Relaxed structures: Cu2O3

In Cu2O3, one Cu atom in 12 (site 2 of 3) was replaced by Ni, Zn or Cd. All runs used one cell of 30 atoms, in which the atoms and the lattice relaxed.

Ni substituting for Cu (site 2 of 3) in Cu2O3 (Cmmm), 1 in 12, spin-polarized, relaxed in r2SCAN:
{"group": "C2/m", "cell": {"a": 11.018, "b": 7.297, "c": 8.583, "beta": 121.34}, "sites": [["Cu", "2a", 0, 0, 0], ["Cu", "4e", 0.25, 0.25, 0], ["Cu", "4i", 0.0001, 0.5, 0.6685], ["Cu", "4i", 0.0001, 0, 0.6668], ["Cu", "8j", 0.2494, 0.2507, 0.3326], ["Ni", "2b", 0, 0.5, 0], ["O", "4i", 0.13, 0, 0.2533], ["O", "4i", 0.1304, 0, 0.5871], ["O", "4i", 0.1308, 0, 0.9207], ["O", "8j", 0.1299, 0.3212, 0.0868], ["O", "8j", 0.1316, 0.3189, 0.754], ["O", "8j", 0.1318, 0.3193, 0.421]]}

Ni substituting for Cu (site 2 of 3) in Cu2O3 (Cmmm), 1 in 12, spin-polarized, relaxed in PBEsol (doubtful):
{"group": "C2/m", "cell": {"a": 10.958, "b": 7.337, "c": 8.573, "beta": 121.42}, "sites": [["Cu", "2a", 0, 0, 0], ["Cu", "4e", 0.25, 0.25, 0], ["Cu", "4i", 0.0003, 0, 0.6671], ["Cu", "4i", 0.0004, 0.5, 0.669], ["Cu", "8j", 0.2497, 0.2519, 0.3327], ["Ni", "2b", 0, 0.5, 0], ["O", "4i", 0.1294, 0, 0.2526], ["O", "4i", 0.1303, 0, 0.5868], ["O", "4i", 0.1312, 0, 0.921], ["O", "8j", 0.1292, 0.3203, 0.0862], ["O", "8j", 0.1323, 0.3184, 0.4218], ["O", "8j", 0.1325, 0.3175, 0.7549]]}

Zn substituting for Cu (site 2 of 3) in Cu2O3 (Cmmm), 1 in 12, spin-polarized, relaxed in r2SCAN:
{"group": "C2/m", "cell": {"a": 11.046, "b": 7.476, "c": 8.508, "beta": 120.98}, "sites": [["Cu", "2a", 0, 0, 0], ["Cu", "4e", 0.25, 0.25, 0], ["Cu", "4i", 0.0013, 0, 0.3347], ["Cu", "4i", 0.0014, 0.5, 0.3314], ["Cu", "8j", 0.2488, 0.2548, 0.6663], ["O", "4i", 0.1262, 0, 0.9165], ["O", "4i", 0.1286, 0, 0.5867], ["O", "4i", 0.1308, 0, 0.2543], ["O", "8j", 0.1302, 0.3224, 0.7562], ["O", "8j", 0.132, 0.3211, 0.4198], ["O", "8j", 0.1375, 0.3156, 0.0901], ["Zn", "2b", 0, 0.5, 0]]}

Zn substituting for Cu (site 2 of 3) in Cu2O3 (Cmmm), 1 in 12, spin-polarized, relaxed in PBEsol (doubtful):
{"group": "C2/m", "cell": {"a": 10.989, "b": 7.519, "c": 8.504, "beta": 121.07}, "sites": [["Cu", "2a", 0, 0, 0], ["Cu", "4e", 0.25, 0.25, 0], ["Cu", "4i", 0.0003, 0, 0.334], ["Cu", "4i", 0.0021, 0.5, 0.3342], ["Cu", "8j", 0.2483, 0.2542, 0.6658], ["O", "4i", 0.1282, 0, 0.918], ["O", "4i", 0.1286, 0, 0.5861], ["O", "4i", 0.1293, 0, 0.2535], ["O", "8j", 0.1299, 0.3214, 0.7544], ["O", "8j", 0.1332, 0.32, 0.4209], ["O", "8j", 0.1371, 0.3141, 0.0918], ["Zn", "2b", 0, 0.5, 0]]}

Cd substituting for Cu (site 2 of 3) in Cu2O3 (Cmmm), 1 in 12, spin-polarized, relaxed in r2SCAN:
{"group": "C2/m", "cell": {"a": 11.113, "b": 7.711, "c": 8.452, "beta": 120.42}, "sites": [["Cd", "2b", 0, 0.5, 0], ["Cu", "2a", 0, 0, 0], ["Cu", "4e", 0.25, 0.25, 0], ["Cu", "4i", 0.0011, 0, 0.3352], ["Cu", "4i", 0.0042, 0.5, 0.3344], ["Cu", "8j", 0.2452, 0.261, 0.6623], ["O", "4i", 0.1245, 0, 0.914], ["O", "4i", 0.1258, 0, 0.5847], ["O", "4i", 0.1283, 0, 0.2538], ["O", "8j", 0.1278, 0.3268, 0.7548], ["O", "8j", 0.1342, 0.3233, 0.4185], ["O", "8j", 0.1443, 0.3021, 0.0989]]}

Cd substituting for Cu (site 2 of 3) in Cu2O3 (Cmmm), 1 in 12, spin-polarized, relaxed in PBEsol (doubtful):
{"group": "C2/m", "cell": {"a": 11.087, "b": 7.695, "c": 8.471, "beta": 120.57}, "sites": [["Cd", "2b", 0, 0.5, 0], ["Cu", "2a", 0, 0, 0], ["Cu", "4e", 0.25, 0.25, 0], ["Cu", "4i", 0.0004, 0, 0.3349], ["Cu", "4i", 0.0046, 0.5, 0.3362], ["Cu", "8j", 0.2448, 0.2604, 0.6618], ["O", "4i", 0.1259, 0, 0.9149], ["O", "4i", 0.1262, 0, 0.5846], ["O", "4i", 0.1273, 0, 0.2535], ["O", "8j", 0.1277, 0.3257, 0.7535], ["O", "8j", 0.1345, 0.3218, 0.4189], ["O", "8j", 0.1435, 0.3001, 0.099]]}
